Trigonal Li2TaPO6 from first principles

Li2TaPO6 was built from Li2TaNbO6 (R-3; itself made from LiNbO3 by substitution) by replacing Nb by P.

Method
We optimised the atoms and lattice with plane-wave PBE, keeping the symmetry. We then ran the hybrid r2SCANh and r2SCAN on the result. For comparison we relaxed it with the machine-learned potential PET-OMat-S.

Computing times, on virtual CPUs of a shared Intel Xeon (Granite Rapids) server
Method | k-points | One run
PBE | 6×6×6 | 27 s on 1 CPU
r2SCAN | 6×6×6 | 91 s on 1 CPU
r2SCANh | 4×4×4 | 3.9 min on 1 CPU
PET-OMat-S | n/a | under 1 s on 1 CPU
One run is the wall time to compute the 10-atom cell from scratch, at fixed geometry with those k-points, plus any analysis of its bands, orbitals and charges, which differs between methods.

The formation energy's elemental references include orthorhombic P. In PBE, the valence edge lies off the points of symmetry and was only roughly located, which at times puts the hole mass 10% or more off.

Structure
The crystal is trigonal (R-3). Its primitive cell in fractional coordinates:
a, b, c = 5.18, 5.18, 5.18 Å; α, β, γ = 56.87°, 56.87°, 56.87°
Li 0.2232 0.2232 0.2232
Li 0.7768 0.7768 0.7768
O 0.7338 0.1691 0.3691
O 0.3691 0.7338 0.1691
O 0.2662 0.8309 0.6309
O 0.8309 0.6309 0.2662
O 0.6309 0.2662 0.8309
O 0.1691 0.3691 0.7338
P 0.5 0.5 0.5
Ta 0 0 0

Li has 6 O at 1.99 to 2.35 Å; Ta has 6 O at 1.99 Å; P has 6 O at 1.72 Å.

Properties
Band gap (eV): PBE gives 3.56, r2SCANh gives 4.87, r2SCAN gives 4.01
Formation energy (eV/atom): PBE gives −2.289
Volume per atom (Å³): PBE gives 9.12, PET-OMat-S gives 9.12
Bulk modulus (GPa): PBE gives 183, PET-OMat-S gives 181
Harmonic-mean electron mass (m_e): PBE gives 1.163
Harmonic-mean hole mass (m_e): PBE gives 3.52
Shear modulus (GPa): PBE gives 125, PET-OMat-S gives 126

In PBE the gap is indirect; the valence edge is mainly O p; the conduction edge is mainly Ta d and O p.

Stability
At 0 K, PBE finds no imaginary vibration at the zone centre.